Relaxed structures: LaAgGa2Al

Films of LaAgGa2Al with (100) faces were cut to different thicknesses. Each has the bulk's composition, and bare surfaces. The in-plane lattice was held at the bulk's, and all atoms relaxed.

LaAgGa2Al (I-4m2), relaxed in SG4 (VASP):
{"group": "I-4m2", "cell": {"a": 4.251, "c": 10.989}, "sites": [["Ag", "2d", 0, 0.5, 0.75], ["Al", "2c", 0, 0.5, 0.25], ["Ga", "4e", 0, 0, 0.3876], ["La", "2a", 0, 0, 0]]}

The (100) surface of LaAgGa2Al (I-4m2), 4.3 Å film, relaxed in r2SCAN (VASP):
10
Lattice="11.0383 0 0 0 4.3028 0 0 0 15.1297" pbc="T T F"
Ag 8.349 0 6.239
Ga 9.816 2.151 6.27
Al 2.719 0 6.677
Ga 1.407 2.151 6.694
La 5.304 2.151 6.807
La 10.823 0 8.322
Ga 6.927 0 8.435
Al 8.238 2.151 8.453
Ga 4.297 0 8.859
Ag 2.83 2.151 8.891

The (100) surface of LaAgGa2Al (I-4m2), 4.3 Å film, relaxed in PBEsol (VASP):
10
Lattice="10.9834 0 0 0 4.2536 0 0 0 15.1297" pbc="T T F"
Ga 9.714 2.127 6.306
Ag 8.246 0 6.352
Al 2.76 0 6.567
Ga 1.388 2.127 6.578
La 5.351 2.127 6.854
La 10.843 0 8.275
Ga 6.879 0 8.552
Al 8.251 2.127 8.562
Ga 4.223 0 8.823
Ag 2.754 2.127 8.777

The (100) surface of LaAgGa2Al (I-4m2), 4.3 Å film, relaxed in SG4 (VASP):
10
Lattice="10.9911 0 0 0 4.2509 0 0 0 15.1297" pbc="T T F"
Ag 8.264 0 6.317
Ga 9.754 2.125 6.282
Al 2.749 0 6.645
Ga 1.388 2.125 6.612
La 5.323 2.125 6.841
La 10.819 0 8.288
Ga 6.883 0 8.518
Al 8.244 2.125 8.484
Ga 4.259 0 8.848
Ag 2.768 2.125 8.813

The (100) surface of LaAgGa2Al (I-4m2), 6.4 Å film, relaxed in r2SCAN (VASP):
15
Lattice="11.0383 0 0 0 4.3028 0 0 0 17.2595" pbc="T T F"
Al 2.824 0 6.211
Ga 1.433 2.151 6.413
La 5.272 2.151 6.521
Ga 9.875 2.151 6.636
Ag 8.392 0 6.863
La 0.292 0 8.63
Ga 4.051 0 8.63
Ga 6.487 0 8.63
Ag 2.755 2.151 8.63
Al 8.091 2.151 8.63
Ag 8.392 0 10.396
Ga 9.875 2.151 10.623
La 5.272 2.151 10.739
Ga 1.433 2.151 10.846
Al 2.824 0 11.049

The (100) surface of LaAgGa2Al (I-4m2), 6.4 Å film, relaxed in PBEsol (VASP):
15
Lattice="10.9834 0 0 0 4.2536 0 0 0 17.2595" pbc="T T F"
Al 2.834 0 6.231
Ga 1.413 2.127 6.434
La 5.279 2.127 6.557
Ga 9.822 2.127 6.666
Ag 8.335 0 6.874
La 0.283 0 8.63
Ga 4.029 0 8.63
Ga 6.443 0 8.63
Ag 2.733 2.127 8.63
Al 8.033 2.127 8.63
Ag 8.335 0 10.385
Ga 9.822 2.127 10.593
La 5.279 2.127 10.703
Ga 1.413 2.127 10.826
Al 2.834 0 11.028

The (100) surface of LaAgGa2Al (I-4m2), 6.4 Å film, relaxed in SG4 (VASP):
15
Lattice="10.9911 0 0 0 4.2509 0 0 0 17.2595" pbc="T T F"
Al 2.835 0 6.251
Ga 1.412 2.125 6.429
La 5.283 2.125 6.557
Ga 9.832 2.125 6.672
Ag 8.338 0 6.869
La 0.282 0 8.63
Ga 4.036 0 8.63
Ga 6.448 0 8.63
Ag 2.734 2.125 8.63
Al 8.037 2.125 8.63
Ag 8.338 0 10.39
Ga 9.832 2.125 10.588
La 5.283 2.125 10.702
Ga 1.412 2.125 10.83
Al 2.835 0 11.008

The (100) surface of LaAgGa2Al (I-4m2), 8.5 Å film, relaxed in r2SCAN (VASP):
20
Lattice="11.0383 0 0 0 4.3028 0 0 0 19.3892" pbc="T T F"
Al 2.767 0 6.374
Ga 10.009 2.151 6.358
Ga 1.49 2.151 6.528
Ag 8.514 0 6.611
La 5.11 2.151 6.59
Ga 6.607 0 8.402
Al 8.216 2.151 8.396
La 0.12 0 8.584
Ga 4.128 0 8.703
Ag 2.712 2.151 8.935
Ag 8.232 0 10.454
Ga 9.647 2.151 10.686
La 5.639 2.151 10.805
Al 2.696 0 10.993
Ga 1.088 2.151 10.987
La 10.629 0 12.799
Ag 2.995 2.151 12.778
Ga 7.009 0 12.861
Ga 4.49 0 13.031
Al 8.286 2.151 13.015

The (100) surface of LaAgGa2Al (I-4m2), 8.5 Å film, relaxed in PBEsol (VASP):
20
Lattice="10.9834 0 0 0 4.2536 0 0 0 19.3892" pbc="T T F"
Al 2.783 0 6.407
Ga 9.948 2.127 6.402
Ga 1.48 2.127 6.557
La 5.123 2.127 6.631
Ag 8.445 0 6.657
Ga 6.565 0 8.444
Al 8.159 2.127 8.436
La 0.108 0 8.585
Ga 4.117 0 8.716
Ag 2.697 2.127 8.92
Ag 8.188 0 10.469
Ga 9.609 2.127 10.673
La 5.599 2.127 10.804
Ga 1.074 2.127 10.945
Al 2.667 0 10.953
Ag 2.954 2.127 12.733
Ga 6.972 0 12.833
La 10.615 0 12.758
Ga 4.456 0 12.987
Al 8.275 2.127 12.983

The (100) surface of LaAgGa2Al (I-4m2), 8.5 Å film, relaxed in SG4 (VASP):
20
Lattice="10.9911 0 0 0 4.2509 0 0 0 19.3892" pbc="T T F"
Al 2.788 0 6.443
Ga 9.951 2.125 6.403
Ga 1.476 2.125 6.549
Ag 8.438 0 6.643
La 5.137 2.125 6.633
Al 8.166 2.125 8.439
Ga 6.575 0 8.452
La 0.1 0 8.584
Ga 4.13 0 8.727
Ag 2.699 2.125 8.909
Ag 8.194 0 10.48
Ga 9.625 2.125 10.662
La 5.595 2.125 10.805
Ga 1.08 2.125 10.937
Al 2.671 0 10.95
Ag 2.943 2.125 12.746
Ga 6.972 0 12.84
La 10.633 0 12.756
Al 8.284 2.125 12.946
Ga 4.455 0 12.986
